Zr2Ge2PF (P4mm)

This crystal was modelled from Zr2Ge2PCl (P4mm; itself made from ZrGeS by substitution) by replacing Cl by F.

How was it computed?
We optimised the atoms and lattice with plane-wave PBE in GPAW, keeping the symmetry. For comparison we relaxed it with the machine-learned potential PET-MAD-S 1.6.

Computing times, on virtual CPUs of a shared server
Method | k-points | One run
PBE (GPAW) | 9×9×4 | 2.3 min on 2 CPUs
PET-MAD-S 1.6 | n/a | under 1 s on 1 CPU
One run is the wall time to compute the 6-atom cell from scratch, at fixed geometry with those k-points, plus any analysis of its bands, orbitals and charges, which differs between methods.

A machine-learned potential finds that this structure, once disturbed, distorts and gains at least 70 meV per atom. The density of states is a broadened average over interpolated bands, and can be 20% or more from the value at the Fermi level itself. In a related crystal, the density of states at E_F still moved on a denser k-mesh. The formation energy's elemental references include orthorhombic P.

Where are the atoms?
The crystal is tetragonal (P4mm). Its primitive cell in fractional coordinates:
a, b, c = 3.634, 3.634, 7.825 Å; α, β, γ = 90°, 90°, 90°
P 0 0 0.6178
F 0.5 0.5 0.3654
Ge 0.5 0 0.0067
Ge 0 0.5 0.0067
Zr 0 0 0.2852
Zr 0.5 0.5 0.7182

What does the calculation predict?
Method | Formation energy (eV/atom) | Volume per atom (Å³) | Density of states at E_F (states/eV per atom)
PBE | −1.134 | 17.22 | 0.29
PET-MAD-S 1.6 | −1.262 | 17.00 | n/a

It has no band gap in PBE, and the states at the Fermi level are mainly Zr d.

What is known of its stability?
At 0 K, PET-MAD-S 1.6 finds it unstable, with imaginary vibration at the zone centre (down to 90i cm⁻¹).